Relaxed structures: K2Se

Biaxial strain was applied to K2Se in the (001) plane. Positive strain is tensile. The atoms and the rest of the lattice relaxed, so that the only stress is the imposed one.

K2Se (Fm-3m), -1.5% biaxial strain in the (001) plane, relaxed in PBEsol (VASP):
{"group": "I4/mmm", "cell": {"a": 5.306, "c": 7.701}, "sites": [["K", "4d", 0, 0.5, 0.25], ["Se", "2a", 0, 0, 0]]}

K2Se (Fm-3m), -1.5% biaxial strain in the (001) plane, relaxed in r2SCAN (VASP):
{"group": "I4/mmm", "cell": {"a": 5.352, "c": 7.771}, "sites": [["K", "4d", 0, 0.5, 0.25], ["Se", "2a", 0, 0, 0]]}

K2Se (Fm-3m), -1.5% biaxial strain in the (001) plane, relaxed in LDA (CP2K):
{"group": "I4/mmm", "cell": {"a": 5.206, "c": 7.564}, "sites": [["K", "4d", 0, 0.5, 0.25], ["Se", "2a", 0, 0, 0]]}

K2Se (Fm-3m), +1.5% biaxial strain in the (001) plane, relaxed in PBEsol (VASP):
{"group": "I4/mmm", "cell": {"a": 5.468, "c": 7.541}, "sites": [["K", "4d", 0, 0.5, 0.25], ["Se", "2a", 0, 0, 0]]}

K2Se (Fm-3m), +1.5% biaxial strain in the (001) plane, relaxed in r2SCAN (VASP):
{"group": "I4/mmm", "cell": {"a": 5.515, "c": 7.601}, "sites": [["K", "4d", 0, 0.5, 0.25], ["Se", "2a", 0, 0, 0]]}

K2Se (Fm-3m), +1.5% biaxial strain in the (001) plane, relaxed in LDA (CP2K):
{"group": "I4/mmm", "cell": {"a": 5.365, "c": 7.389}, "sites": [["K", "4d", 0, 0.5, 0.25], ["Se", "2a", 0, 0, 0]]}

K2Se (Fm-3m), +3% biaxial strain in the (001) plane, relaxed in PBEsol (VASP):
{"group": "I4/mmm", "cell": {"a": 5.549, "c": 7.469}, "sites": [["K", "4d", 0, 0.5, 0.25], ["Se", "2a", 0, 0, 0]]}

K2Se (Fm-3m), +3% biaxial strain in the (001) plane, relaxed in r2SCAN (VASP):
{"group": "I4/mmm", "cell": {"a": 5.597, "c": 7.522}, "sites": [["K", "4d", 0, 0.5, 0.25], ["Se", "2a", 0, 0, 0]]}

K2Se (Fm-3m), +3% biaxial strain in the (001) plane, relaxed in LDA (CP2K):
{"group": "I4/mmm", "cell": {"a": 5.444, "c": 7.308}, "sites": [["K", "4d", 0, 0.5, 0.25], ["Se", "2a", 0, 0, 0]]}

K2Se (Fm-3m), +3% biaxial strain in the (001) plane, other dimensions held, relaxed in PBEsol (VASP):
{"group": "I4/mmm", "cell": {"a": 5.549, "c": 7.619}, "sites": [["K", "4d", 0, 0.5, 0.25], ["Se", "2a", 0, 0, 0]]}

K2Se (Fm-3m), +3% biaxial strain in the (001) plane, other dimensions held, relaxed in r2SCAN (VASP):
{"group": "I4/mmm", "cell": {"a": 5.597, "c": 7.684}, "sites": [["K", "4d", 0, 0.5, 0.25], ["Se", "2a", 0, 0, 0]]}

K2Se (Fm-3m), +3% biaxial strain in the (001) plane, other dimensions held, relaxed in LDA (CP2K):
{"group": "I4/mmm", "cell": {"a": 5.444, "c": 7.475}, "sites": [["K", "4d", 0, 0.5, 0.25], ["Se", "2a", 0, 0, 0]]}
